Relaxed structures: RuPt

In RuPt, every Pt atom was replaced by Al, Cu or Rh. Each began in the structure of RuPt, and the atoms and the lattice relaxed within its symmetry.

RuPt (I41/amd), relaxed in r2SCAN:
{"group": "I4_1/amd", "origin": 2, "cell": {"a": 3.846, "c": 7.755}, "sites": [["Pt", "4a", 0, 0.25, 0.875], ["Ru", "4b", 0, 0.25, 0.375]]}

RuPt (I41/amd), relaxed in PBEsol:
{"group": "I4_1/amd", "origin": 2, "cell": {"a": 3.828, "c": 7.709}, "sites": [["Pt", "4a", 0, 0.25, 0.875], ["Ru", "4b", 0, 0.25, 0.375]]}

RuPt (I41/amd), relaxed in r2SCAN+SOC:
{"group": "I4_1/amd", "origin": 2, "cell": {"a": 3.846, "c": 7.75}, "sites": [["Pt", "4a", 0, 0.25, 0.875], ["Ru", "4b", 0, 0.25, 0.375]]}

RuAl (I41/amd), unstable to distortion according to a learned potential, relaxed in r2SCAN:
{"group": "I4_1/amd", "origin": 2, "cell": {"a": 3.591, "c": 8.523}, "sites": [["Al", "4a", 0, 0.25, 0.875], ["Ru", "4b", 0, 0.25, 0.375]]}

RuAl (I41/amd), unstable to distortion according to a learned potential, relaxed in PBEsol:
{"group": "I4_1/amd", "origin": 2, "cell": {"a": 3.595, "c": 8.448}, "sites": [["Al", "4a", 0, 0.25, 0.875], ["Ru", "4b", 0, 0.25, 0.375]]}

RuAl (I41/amd), unstable to distortion according to a learned potential, relaxed in r2SCAN+SOC:
{"group": "I4_1/amd", "origin": 2, "cell": {"a": 3.593, "c": 8.519}, "sites": [["Al", "4a", 0, 0.25, 0.875], ["Ru", "4b", 0, 0.25, 0.375]]}

RuCu (I41/amd), relaxed in PBEsol:
{"group": "I4_1/amd", "origin": 2, "cell": {"a": 3.682, "c": 7.326}, "sites": [["Cu", "4a", 0, 0.25, 0.875], ["Ru", "4b", 0, 0.25, 0.375]]}

RuCu (I41/amd), relaxed in r2SCAN+SOC:
{"group": "I4_1/amd", "origin": 2, "cell": {"a": 3.704, "c": 7.336}, "sites": [["Cu", "4a", 0, 0.25, 0.875], ["Ru", "4b", 0, 0.25, 0.375]]}

RuRh (I41/amd), relaxed in r2SCAN:
{"group": "I4_1/amd", "origin": 2, "cell": {"a": 3.794, "c": 7.566}, "sites": [["Rh", "4a", 0, 0.25, 0.875], ["Ru", "4b", 0, 0.25, 0.375]]}

RuRh (I41/amd), relaxed in PBEsol:
{"group": "I4_1/amd", "origin": 2, "cell": {"a": 3.775, "c": 7.532}, "sites": [["Rh", "4a", 0, 0.25, 0.875], ["Ru", "4b", 0, 0.25, 0.375]]}

RuRh (I41/amd), relaxed in r2SCAN+SOC:
{"group": "I4_1/amd", "origin": 2, "cell": {"a": 3.794, "c": 7.567}, "sites": [["Rh", "4a", 0, 0.25, 0.875], ["Ru", "4b", 0, 0.25, 0.375]]}

RuAl (I41/amd), held on the lattice of RuPt, relaxed in r2SCAN:
{"group": "I4_1/amd", "origin": 2, "cell": {"a": 3.846, "c": 7.755}, "sites": [["Al", "4a", 0, 0.25, 0.875], ["Ru", "4b", 0, 0.25, 0.375]]}

RuAl (I41/amd), held on the lattice of RuPt, relaxed in PBEsol:
{"group": "I4_1/amd", "origin": 2, "cell": {"a": 3.828, "c": 7.709}, "sites": [["Al", "4a", 0, 0.25, 0.875], ["Ru", "4b", 0, 0.25, 0.375]]}

RuAl (I41/amd), held on the lattice of RuPt, relaxed in r2SCAN+SOC:
{"group": "I4_1/amd", "origin": 2, "cell": {"a": 3.846, "c": 7.75}, "sites": [["Al", "4a", 0, 0.25, 0.875], ["Ru", "4b", 0, 0.25, 0.375]]}
